Relaxed structures: InAlPSb

The amount of Ge in InAlPSb was varied, by putting it in place of one Sb atom (next to 3 Al and 1 In) in cells of 32 and 16 atoms. In each cell the atoms and the lattice relaxed.

Ge substituting for Sb (next to 3 Al and 1 In) in InAlPSb (Pm), 12.5% Ge, relaxed in LDA (VASP):
32
Lattice="0 8.2575 0 7.3463 -4.1287 -0.0358 -2.381 0 -13.7294" pbc="T T T"
Al 4.836 -0.011 -13.64
Al 4.836 4.14 -13.64
P 4.854 -0.022 -11.201
P 4.854 4.15 -11.201
Sb 1.389 2.064 -11.132
Sb 1.41 6.193 -11.124
Al 3.892 2.064 -10.4
Al 3.867 -2.064 -10.24
In -0.124 -0.012 -10.171
In -0.124 4.14 -10.171
Ge 3.589 -2.064 -7.807
Sb 3.622 2.064 -7.775
P 0.145 0.037 -7.66
P 0.145 4.092 -7.66
In 6.051 -2.064 -7.077
In -1.085 6.193 -6.997
Al 2.408 -0.12 -6.848
Al 2.408 4.249 -6.848
Sb 6.277 -2.064 -4.362
P 2.409 -0.013 -4.376
P 2.409 4.142 -4.376
Sb 6.259 2.064 -4.316
Al 1.418 2.064 -3.578
Al 1.406 6.193 -3.536
In 4.771 -0.02 -3.365
In 4.771 4.149 -3.365
Sb 1.143 2.064 -0.935
Sb 1.137 6.193 -0.897
P 5.012 -0.003 -0.841
P 5.012 4.131 -0.841
In 3.761 -2.064 -0.096
In 3.76 2.064 -0.108

Ge substituting for Sb (next to 3 Al and 1 In) in InAlPSb (Pm), 25% Ge, relaxed in LDA (VASP):
16
Lattice="-4.7697 0 -6.7078 0 8.2141 0 7.3506 -4.1071 -0.1388" pbc="T T T"
Al 2.505 0.094 -6.793
Al 2.505 4.013 -6.793
P 2.454 -0.005 -4.342
P 2.454 4.112 -4.342
Sb -1.027 2.054 -4.194
Sb -0.994 6.161 -4.212
Al 1.487 2.054 -3.511
Al 1.508 -2.054 -3.392
In 4.812 0.021 -3.373
In 4.812 4.086 -3.373
P 5.012 -0.041 -0.869
Sb 1.146 2.054 -0.897
P 5.012 4.148 -0.869
Ge 1.062 6.161 -0.933
In 3.576 -2.054 -0.251
In 3.793 2.054 -0.197
